Crystal record: Hf2CuGe (P4/mmm)

Hf2CuGe was modelled from Ti2CuSn (P4/mmm) by replacing Sn by Ge, then replacing Ti by Hf.

The geometry is from r2SCAN (our DFT code, 500 eV cutoff) under symmetry constraints. Values from the hybrid HSE06 (our DFT code), PBEsol (our DFT code) and the machine-learned potential MACE-MPA-0 follow a separate relaxation.

Computing times, on virtual CPUs of a shared AMD EPYC server
Method | k-points | One run
r2SCAN (our DFT code) | 9×9×10 | 36 s on 1 CPU
r2SCAN (GPAW) | 9×9×10 | not given
PBEsol (our DFT code) | 9×9×10 | 27 s on 1 CPU
r2SCAN+SOC (VASP) | 9×9×10 | not given
rSCAN (GPAW) | 9×9×10 | not given
HSE06 (our DFT code) | 7×7×8 | 32 s on 4 CPUs
HSEsol (our DFT code) | 7×7×8 | 32 s on 4 CPUs
MACE-MPA-0 | n/a | under 1 s on 1 CPU
One run is the wall time to compute the 4-atom cell from scratch, at fixed geometry with those k-points, plus any analysis of its bands, orbitals and charges, which differs between methods.

A machine-learned potential finds that this structure, once disturbed, distorts and gains at least 5 meV per atom. The Fermi velocity is from interpolated bands, which at times puts it 10 to 20% too low. HSE06 tends to make a metal's bands too wide and its moments too large, so a GGA is often nearer to measurement. The density of states is a broadened average over interpolated bands, and can be 20% or more from the value at the Fermi level itself.

The crystal is tetragonal (P4/mmm). Its primitive cell in extended XYZ format, in Å:
4
Lattice="-4.2894 0 0 0 -4.2894 0 0 0 3.7528" pbc="T T T"
Hf 0 -2.145 1.876
Hf -2.145 0 1.876
Cu 0 0 0
Ge -2.145 -2.145 0

Property | r2SCAN | HSE06 | PBEsol | MACE-MPA-0
Formation energy (eV/atom) | −0.314 | −0.311 | −0.348 | −0.322
Volume per atom (Å³) | 17.26 | 17.51 | 16.89 | 17.29
Bulk modulus (GPa) | n/a | 130 | 138 | 122
Density of states at E_F (states/eV per atom) | 0.69 | 0.58 | 0.70 | n/a
Shear modulus (GPa) | n/a | n/a | 41 | 45
Debye temperature from elasticity (K) | n/a | n/a | 242 | 253
Highest phonon at Γ (cm⁻¹) | 212 | 209 | 214 | 203
Mean Fermi velocity (10⁵ m/s) | 3.5 | 3.8 | 3.5 | n/a

It has no band gap in r2SCAN, and the states at the Fermi level are mainly Hf d. It has none in HSE06 or HSEsol either.

At 0 K, r2SCAN finds no imaginary vibration at the zone centre, though MACE-MPA-0 finds it unstable, with imaginary vibration in a supercell of 32 atoms (down to 61i cm⁻¹).